Relaxed structures: Y4Rh3Pd

One point defect at a time was put into Y4Rh3Pd: Rh vacancy (site 2 of 3); Pd-on-Rh antisite (site 2 of 3); Pd vacancy. The perfect cell has 32 atoms. Its lattice was held, and the atoms relaxed.

A neutral Rh vacancy (site 2 of 3) in Y4Rh3Pd (P4/mmm), 32-atom cell, relaxed in r2SCAN:
{"group": "I4/mmm", "cell": {"a": 9.67, "c": 13.887}, "sites": [["Pd", "8h", 0.2489, 0.2489, 0.5], ["Rh", "2b", 0, 0, 0.5], ["Rh", "4c", 0, 0.5, 0], ["Rh", "4d", 0, 0.5, 0.25], ["Rh", "4e", 0, 0, 0.2503], ["Rh", "8f", 0.25, 0.25, 0.25], ["Y", "16n", 0, 0.2504, 0.3735], ["Y", "16n", 0, 0.251, 0.1275]]}

A neutral Rh vacancy (site 2 of 3) in Y4Rh3Pd (P4/mmm), 32-atom cell, relaxed in PBEsol:
{"group": "I4/mmm", "cell": {"a": 9.579, "c": 13.741}, "sites": [["Pd", "8h", 0.2483, 0.2483, 0.5], ["Rh", "2b", 0, 0, 0.5], ["Rh", "4c", 0, 0.5, 0], ["Rh", "4d", 0, 0.5, 0.25], ["Rh", "4e", 0, 0, 0.2507], ["Rh", "8f", 0.25, 0.25, 0.25], ["Y", "16n", 0, 0.2504, 0.3734], ["Y", "16n", 0, 0.2507, 0.1273]]}

A neutral Pd-on-Rh antisite (site 2 of 3) in Y4Rh3Pd (P4/mmm), 32-atom cell, relaxed in r2SCAN:
{"group": "I4/mmm", "cell": {"a": 9.67, "c": 13.887}, "sites": [["Pd", "2a", 0, 0, 0], ["Pd", "8h", 0.2497, 0.2497, 0], ["Rh", "2b", 0, 0, 0.5], ["Rh", "4c", 0, 0.5, 0], ["Rh", "4d", 0, 0.5, 0.25], ["Rh", "4e", 0, 0, 0.2502], ["Rh", "8f", 0.25, 0.25, 0.25], ["Y", "16n", 0, 0.2496, 0.3737], ["Y", "16n", 0, 0.2522, 0.128]]}

A neutral Pd-on-Rh antisite (site 2 of 3) in Y4Rh3Pd (P4/mmm), 32-atom cell, relaxed in PBEsol:
{"group": "I4/mmm", "cell": {"a": 9.579, "c": 13.741}, "sites": [["Pd", "2a", 0, 0, 0], ["Pd", "8h", 0.2496, 0.2496, 0], ["Rh", "2b", 0, 0, 0.5], ["Rh", "4c", 0, 0.5, 0], ["Rh", "4d", 0, 0.5, 0.25], ["Rh", "4e", 0, 0, 0.2501], ["Rh", "8f", 0.25, 0.25, 0.25], ["Y", "16n", 0, 0.2496, 0.3737], ["Y", "16n", 0, 0.2521, 0.1279]]}

A neutral Pd vacancy in Y4Rh3Pd (P4/mmm), 32-atom cell, relaxed in r2SCAN:
{"group": "I4/mmm", "cell": {"a": 9.67, "c": 13.887}, "sites": [["Pd", "2a", 0, 0, 0], ["Pd", "4c", 0, 0.5, 0], ["Rh", "4d", 0, 0.5, 0.25], ["Rh", "4e", 0, 0, 0.2492], ["Rh", "8f", 0.25, 0.25, 0.25], ["Rh", "8h", 0.2492, 0.2492, 0], ["Y", "16n", 0, 0.2477, 0.3743], ["Y", "16n", 0, 0.2512, 0.1271]]}

A neutral Pd vacancy in Y4Rh3Pd (P4/mmm), 32-atom cell, relaxed in PBEsol:
{"group": "I4/mmm", "cell": {"a": 9.579, "c": 13.741}, "sites": [["Pd", "2a", 0, 0, 0], ["Pd", "4c", 0, 0.5, 0], ["Rh", "4d", 0, 0.5, 0.25], ["Rh", "4e", 0, 0, 0.2486], ["Rh", "8f", 0.25, 0.25, 0.25], ["Rh", "8h", 0.2487, 0.2487, 0], ["Y", "16n", 0, 0.2475, 0.3744], ["Y", "16n", 0, 0.2512, 0.1271]]}
